Relaxed structures: RbScGeBr6

In RbScGeBr6, one Sc atom in 6 was replaced by Ti, Cd or In. All runs used one cell of 54 atoms, in which the atoms and the lattice relaxed.

Ti substituting for Sc in RbScGeBr6 (P312), 1 in 6, spin-polarized, relaxed in r2SCAN:
{"group": "R32", "cell": {"a": 12.245, "c": 45.601}, "sites": [["Br", "18f", 0.0848, 0.203, 0.7988], ["Br", "18f", 0.0884, 0.2036, 0.6326], ["Br", "18f", 0.0884, 0.2034, 0.2995], ["Br", "18f", 0.0888, 0.1997, 0.4671], ["Br", "18f", 0.0889, 0.2036, 0.9661], ["Br", "18f", 0.0904, 0.2038, 0.1332], ["Ge", "9d", 0, 0.3331, 0], ["Ge", "9e", 0, 0.3309, 0.5], ["Rb", "18f", 0.0003, 0.6657, 0.9165], ["Sc", "3a", 0, 0, 0], ["Sc", "6c", 0, 0, 0.1672], ["Sc", "6c", 0, 0, 0.3335], ["Ti", "3b", 0, 0, 0.5]]}

Ti substituting for Sc in RbScGeBr6 (P312), 1 in 6, spin-polarized, relaxed in PBEsol:
{"group": "R32", "cell": {"a": 12.117, "c": 45.271}, "sites": [["Br", "18f", 0.0846, 0.2031, 0.2989], ["Br", "18f", 0.088, 0.199, 0.9672], ["Br", "18f", 0.0881, 0.2035, 0.7995], ["Br", "18f", 0.0884, 0.2037, 0.1327], ["Br", "18f", 0.0889, 0.2037, 0.4661], ["Br", "18f", 0.09, 0.2039, 0.6332], ["Ge", "9d", 0, 0.3311, 0], ["Ge", "9e", 0, 0.333, 0.5], ["Rb", "18f", 0.0001, 0.6653, 0.4164], ["Sc", "3b", 0, 0, 0.5], ["Sc", "6c", 0, 0, 0.1666], ["Sc", "6c", 0, 0, 0.3329], ["Ti", "3a", 0, 0, 0]]}

Cd substituting for Sc in RbScGeBr6 (P312), 1 in 6, spin-polarized, relaxed in r2SCAN:
{"group": "R32", "cell": {"a": 12.262, "c": 45.45}, "sites": [["Br", "18f", 0.0766, 0.2101, 0.4641], ["Br", "18f", 0.0863, 0.2041, 0.7974], ["Br", "18f", 0.0874, 0.2026, 0.6328], ["Br", "18f", 0.0882, 0.2033, 0.9659], ["Br", "18f", 0.0887, 0.2037, 0.2991], ["Br", "18f", 0.0897, 0.203, 0.1349], ["Cd", "3b", 0, 0, 0.5], ["Ge", "9d", 0, 0.3338, 0], ["Ge", "9e", 0, 0.3282, 0.5], ["Rb", "18f", 0.002, 0.671, 0.5831], ["Sc", "3a", 0, 0, 0], ["Sc", "6c", 0, 0, 0.1698], ["Sc", "6c", 0, 0, 0.3329]]}

Cd substituting for Sc in RbScGeBr6 (P312), 1 in 6, spin-polarized, relaxed in PBEsol:
{"group": "R32", "cell": {"a": 12.138, "c": 45.152}, "sites": [["Br", "18f", 0.075, 0.2087, 0.4638], ["Br", "18f", 0.0838, 0.2041, 0.7973], ["Br", "18f", 0.0871, 0.2028, 0.6328], ["Br", "18f", 0.0884, 0.2038, 0.2993], ["Br", "18f", 0.0884, 0.2036, 0.966], ["Br", "18f", 0.0893, 0.2025, 0.135], ["Cd", "3b", 0, 0, 0.5], ["Ge", "9d", 0, 0.3335, 0], ["Ge", "9e", 0, 0.3292, 0.5], ["Rb", "18f", 0.0014, 0.6712, 0.5831], ["Sc", "3a", 0, 0, 0], ["Sc", "6c", 0, 0, 0.1698], ["Sc", "6c", 0, 0, 0.333]]}

In substituting for Sc in RbScGeBr6 (P312), 1 in 6, relaxed in r2SCAN:
{"group": "R32", "cell": {"a": 12.276, "c": 45.627}, "sites": [["Br", "18f", 0.0872, 0.203, 0.9661], ["Br", "18f", 0.088, 0.2027, 0.133], ["Br", "18f", 0.0883, 0.2034, 0.2992], ["Br", "18f", 0.0883, 0.203, 0.633], ["Br", "18f", 0.0885, 0.2031, 0.7991], ["Br", "18f", 0.0891, 0.2057, 0.4656], ["Ge", "9d", 0, 0.3339, 0], ["Ge", "9e", 0, 0.3352, 0.5], ["In", "3b", 0, 0, 0.5], ["Rb", "18f", 0.0008, 0.669, 0.0831], ["Sc", "3a", 0, 0, 0], ["Sc", "6c", 0, 0, 0.1669], ["Sc", "6c", 0, 0, 0.333]]}

In substituting for Sc in RbScGeBr6 (P312), 1 in 6, relaxed in PBEsol:
{"group": "R32", "cell": {"a": 12.155, "c": 45.29}, "sites": [["Br", "18f", 0.0867, 0.203, 0.4661], ["Br", "18f", 0.0876, 0.2027, 0.633], ["Br", "18f", 0.0876, 0.203, 0.133], ["Br", "18f", 0.088, 0.2034, 0.7993], ["Br", "18f", 0.0882, 0.203, 0.2991], ["Br", "18f", 0.0887, 0.2065, 0.9654], ["Ge", "9d", 0, 0.3356, 0], ["Ge", "9e", 0, 0.334, 0.5], ["In", "3a", 0, 0, 0], ["Rb", "18f", 0.0009, 0.6693, 0.5831], ["Sc", "3b", 0, 0, 0.5], ["Sc", "6c", 0, 0, 0.1669], ["Sc", "6c", 0, 0, 0.333]]}
